Magnetic moments of Mn2TlIn3O8 (R3m)

The starting structure is that of LiRh3Fe2O8 (R3m), with Fe replaced by Mn, Rh replaced by In, and Li replaced by Tl.

Method
VASP relaxed the atoms and the lattice in PBE+U, with PBE PAW potentials (O, Mn_pv, In_d, Tl_d), a 520 eV cutoff, Gaussian smearing of 0.05 eV, U = 3.9 eV on Mn d and 4×4×4 k-points along the computed cell's own vectors. r2SCAN was run once at that geometry, with no U, from the same starting spins. The spins are collinear and spin–orbit coupling is left out, so no moment has an orbital part. An atom's moment is the part within a sphere round it, so the atoms' moments needn't add up to the cell's. In a test, such moments on V to Ni lay typically 0.2 to 0.4 μB from measured ordered moments. In a test, a search of spin orders like the one below ended with antiparallel spins for three in four known antiferromagnets, and with parallel ones for seven in eight ferromagnets.

Computing times, on virtual CPUs of a shared server
Method | k-points | Work | Runs | Total CPU time
PBE+U (VASP) | 4×4×4 | 1 cell of 14 atoms, relaxed | 8 | 2.9 h
r2SCAN (VASP) | 4×4×4 | 1 cell of 14 atoms, fixed geometry | 1 | 14 min
A total includes any relaxation, mostly from another method's geometry, and further runs for band edges, spin states, other properties or references, whose cells and meshes can differ.

In a metal, r2SCAN tends to overstate moments. The PBE+U formation energy is against the pure elements, each relaxed by the same method but with no U on Mn. It includes the fitted corrections of Wang et al. (2021) that the Materials Project uses: −0.687 eV for each O and −1.668 eV for each Mn. In a test on known compounds, such values lay typically 0.05 eV per atom from measured enthalpies, and over 0.18 in one case of ten. It doesn't show whether the crystal is stable against other compounds.

Results
Net spin moment of the 14-atom cell: PBE+U gives 0.03 μB, r2SCAN gives 0.17 μB
Formation energy: PBE+U gives −1.834 eV/atom
Volume: PBE+U gives 13.99 Å³ per atom

In PBE+U the state given has antiparallel spins that cancel, and no gap or one of under 0.1 eV. Its spins started with sizes of 5 μB on Mn. The crystal was first relaxed from a start with parallel spins, and two other patterns of signs were then tried at that geometry. The lower lay 10 meV per atom of Mn below the first state, so it was relaxed in its turn and is the one given. The first had parallel spins, with a net moment of 9.92 μB for this cell. So small a difference leaves the true order open. The relaxation kept the symmetry of the atoms and their starting spins. Any distortions of under 0.02 Å were then averaged out.

Structure
The crystal is trigonal, R3m (No. 160, hexagonal axes), with a = 6.561 Å, c = 15.764 Å. These and the sites are of the conventional cell, and the computed one has 14 atoms.

Element | Site | Position | Spin moment in PBE+U (μB) | Spin moment in r2SCAN (μB)
O | 3a | 0, 0, 0.3853 | −0.01 | −0.01
O | 9b | 0.1854, 0.3709, 0.2045 | −0.01 | −0.02
O | 3a | 0, 0, 0.8676 | 0.01 | 0.03
O | 9b | 0.3551, 0.1775, 0.0459 | 0.00 | 0.01
Mn | 3a | 0, 0, 0.6275 | −4.55 | −4.36
Mn | 3a | 0, 0, 0.0033 | 4.60 | 4.50
In | 9b | 0.5028, 0.0056, 0.1237 | 0.01 | 0.01
Tl | 3a | 0, 0, 0.2438 | −0.03 | −0.04